Relaxed structures: RuPtNi2Al2

One point defect at a time was put into RuPtNi2Al2: Pt-on-Al antisite (8-fold site); Al-on-Ni antisite (13-fold site); Ru vacancy. The perfect cell has 24 atoms. Its lattice was held, and the atoms relaxed.

RuPtNi2Al2 (P4mm), relaxed in r2SCAN:
{"group": "P4mm", "cell": {"a": 2.827, "c": 9.473}, "sites": [["Al", "1b", 0.5, 0.5, 0.1707], ["Al", "1b", 0.5, 0.5, 0.4806], ["Ni", "1a", 0, 0, 0.028], ["Ni", "1a", 0, 0, 0.3264], ["Pt", "1b", 0.5, 0.5, 0.8456], ["Ru", "1a", 0, 0, 0.6487]]}

RuPtNi2Al2 (P4mm), relaxed in PBEsol:
{"group": "P4mm", "cell": {"a": 2.789, "c": 9.672}, "sites": [["Al", "1b", 0.5, 0.5, 0.1705], ["Al", "1b", 0.5, 0.5, 0.4811], ["Ni", "1a", 0, 0, 0.0256], ["Ni", "1a", 0, 0, 0.3252], ["Pt", "1b", 0.5, 0.5, 0.8446], ["Ru", "1a", 0, 0, 0.653]]}

RuPtNi2Al2 (P4mm), relaxed in r2SCAN+rVV10:
{"group": "P4mm", "cell": {"a": 2.816, "c": 9.477}, "sites": [["Al", "1a", 0, 0, 0.1707], ["Al", "1a", 0, 0, 0.4804], ["Ni", "1b", 0.5, 0.5, 0.0275], ["Ni", "1b", 0.5, 0.5, 0.3263], ["Pt", "1a", 0, 0, 0.8457], ["Ru", "1b", 0.5, 0.5, 0.6493]]}

A neutral Pt-on-Al antisite (8-fold site) in RuPtNi2Al2 (P4mm), 24-atom cell, relaxed in r2SCAN:
{"group": "I4mm", "cell": {"a": 5.654, "c": 18.946}, "sites": [["Al", "2a", 0, 0, 0.0135], ["Al", "2a", 0, 0, 0.1574], ["Al", "2a", 0, 0, 0.5036], ["Al", "4b", 0, 0.5, 0.0089], ["Al", "4b", 0, 0.5, 0.1656], ["Ni", "8c", 0.2271, 0.2271, 0.2394], ["Ni", "8c", 0.246, 0.246, 0.5837], ["Pt", "2a", 0, 0, 0.3344], ["Pt", "2a", 0, 0, 0.6713], ["Pt", "2a", 0, 0, 0.8206], ["Pt", "4b", 0, 0.5, 0.328], ["Ru", "8c", 0.2378, 0.2378, 0.9255]]}

A neutral Pt-on-Al antisite (8-fold site) in RuPtNi2Al2 (P4mm), 24-atom cell, relaxed in PBEsol:
{"group": "I4mm", "cell": {"a": 5.578, "c": 19.343}, "sites": [["Al", "2a", 0, 0, 0.0133], ["Al", "2a", 0, 0, 0.1576], ["Al", "2a", 0, 0, 0.5031], ["Al", "4b", 0, 0.5, 0.0085], ["Al", "4b", 0, 0.5, 0.1657], ["Ni", "8c", 0.2279, 0.2279, 0.2407], ["Ni", "8c", 0.245, 0.245, 0.5835], ["Pt", "2a", 0, 0, 0.3346], ["Pt", "2a", 0, 0, 0.6715], ["Pt", "2a", 0, 0, 0.8208], ["Pt", "4b", 0, 0.5, 0.3288], ["Ru", "8c", 0.2382, 0.2382, 0.9241]]}

A neutral Pt-on-Al antisite (8-fold site) in RuPtNi2Al2 (P4mm), 24-atom cell, relaxed in r2SCAN+rVV10:
{"group": "I4mm", "cell": {"a": 5.632, "c": 18.955}, "sites": [["Al", "2a", 0, 0, 0.0134], ["Al", "2a", 0, 0, 0.1574], ["Al", "2a", 0, 0, 0.5038], ["Al", "4b", 0, 0.5, 0.0089], ["Al", "4b", 0, 0.5, 0.1656], ["Ni", "8c", 0.2273, 0.2273, 0.2396], ["Ni", "8c", 0.246, 0.246, 0.5837], ["Pt", "2a", 0, 0, 0.3342], ["Pt", "2a", 0, 0, 0.6714], ["Pt", "2a", 0, 0, 0.8206], ["Pt", "4b", 0, 0.5, 0.3279], ["Ru", "8c", 0.2385, 0.2385, 0.9252]]}

A neutral Al-on-Ni antisite (13-fold site) in RuPtNi2Al2 (P4mm), 24-atom cell, relaxed in r2SCAN:
{"group": "I4mm", "cell": {"a": 5.654, "c": 18.946}, "sites": [["Al", "2a", 0, 0, 0.0054], ["Al", "8c", 0.2454, 0.2454, 0.4109], ["Al", "8c", 0.2498, 0.2498, 0.7593], ["Ni", "2a", 0, 0, 0.3333], ["Ni", "2a", 0, 0, 0.4832], ["Ni", "2a", 0, 0, 0.8384], ["Ni", "4b", 0, 0.5, 0.3362], ["Ni", "4b", 0, 0.5, 0.4836], ["Pt", "8c", 0.244, 0.244, 0.5771], ["Ru", "2a", 0, 0, 0.1753], ["Ru", "2a", 0, 0, 0.6806], ["Ru", "4b", 0, 0.5, 0.1773]]}

A neutral Al-on-Ni antisite (13-fold site) in RuPtNi2Al2 (P4mm), 24-atom cell, relaxed in PBEsol:
{"group": "I4mm", "cell": {"a": 5.578, "c": 19.343}, "sites": [["Al", "2a", 0, 0, 0.005], ["Al", "8c", 0.246, 0.246, 0.4107], ["Al", "8c", 0.2495, 0.2495, 0.2592], ["Ni", "2a", 0, 0, 0.3338], ["Ni", "2a", 0, 0, 0.4849], ["Ni", "2a", 0, 0, 0.8366], ["Ni", "4b", 0, 0.5, 0.3367], ["Ni", "4b", 0, 0.5, 0.485], ["Pt", "8c", 0.2443, 0.2443, 0.5783], ["Ru", "2a", 0, 0, 0.1734], ["Ru", "2a", 0, 0, 0.6797], ["Ru", "4b", 0, 0.5, 0.1753]]}

A neutral Al-on-Ni antisite (13-fold site) in RuPtNi2Al2 (P4mm), 24-atom cell, relaxed in r2SCAN+rVV10:
{"group": "I4mm", "cell": {"a": 5.632, "c": 18.955}, "sites": [["Al", "2a", 0, 0, 0.005], ["Al", "8c", 0.2455, 0.2455, 0.4109], ["Al", "8c", 0.2499, 0.2499, 0.7594], ["Ni", "2a", 0, 0, 0.3334], ["Ni", "2a", 0, 0, 0.4835], ["Ni", "2a", 0, 0, 0.8381], ["Ni", "4b", 0, 0.5, 0.3362], ["Ni", "4b", 0, 0.5, 0.4839], ["Pt", "8c", 0.244, 0.244, 0.5772], ["Ru", "2a", 0, 0, 0.175], ["Ru", "2a", 0, 0, 0.6804], ["Ru", "4b", 0, 0.5, 0.1769]]}

A neutral Ru vacancy in RuPtNi2Al2 (P4mm), 24-atom cell, relaxed in r2SCAN:
{"group": "I4mm", "cell": {"a": 5.654, "c": 18.946}, "sites": [["Al", "8c", 0.2415, 0.2415, 0.2565], ["Al", "8c", 0.2485, 0.2485, 0.915], ["Ni", "2a", 0, 0, 0.3409], ["Ni", "2a", 0, 0, 0.4866], ["Ni", "2a", 0, 0, 0.8346], ["Ni", "2a", 0, 0, 0.9886], ["Ni", "4b", 0, 0.5, 0.3345], ["Ni", "4b", 0, 0.5, 0.4869], ["Pt", "8c", 0.2468, 0.2468, 0.0798], ["Ru", "2a", 0, 0, 0.6722], ["Ru", "4b", 0, 0.5, 0.1779]]}

A neutral Ru vacancy in RuPtNi2Al2 (P4mm), 24-atom cell, relaxed in PBEsol:
{"group": "I4mm", "cell": {"a": 5.578, "c": 19.343}, "sites": [["Al", "8c", 0.2429, 0.2429, 0.2561], ["Al", "8c", 0.2484, 0.2484, 0.9149], ["Ni", "2a", 0, 0, 0.3401], ["Ni", "2a", 0, 0, 0.4875], ["Ni", "2a", 0, 0, 0.8354], ["Ni", "2a", 0, 0, 0.99], ["Ni", "4b", 0, 0.5, 0.3339], ["Ni", "4b", 0, 0.5, 0.4888], ["Pt", "8c", 0.2467, 0.2467, 0.0804], ["Ru", "2a", 0, 0, 0.6709], ["Ru", "4b", 0, 0.5, 0.1759]]}

A neutral Ru vacancy in RuPtNi2Al2 (P4mm), 24-atom cell, relaxed in r2SCAN+rVV10:
{"group": "I4mm", "cell": {"a": 5.632, "c": 18.955}, "sites": [["Al", "8c", 0.2414, 0.2414, 0.2564], ["Al", "8c", 0.2484, 0.2484, 0.9149], ["Ni", "2a", 0, 0, 0.3408], ["Ni", "2a", 0, 0, 0.4869], ["Ni", "2a", 0, 0, 0.8345], ["Ni", "2a", 0, 0, 0.9888], ["Ni", "4b", 0, 0.5, 0.3344], ["Ni", "4b", 0, 0.5, 0.4873], ["Pt", "8c", 0.2468, 0.2468, 0.0798], ["Ru", "2a", 0, 0, 0.6721], ["Ru", "4b", 0, 0.5, 0.1775]]}
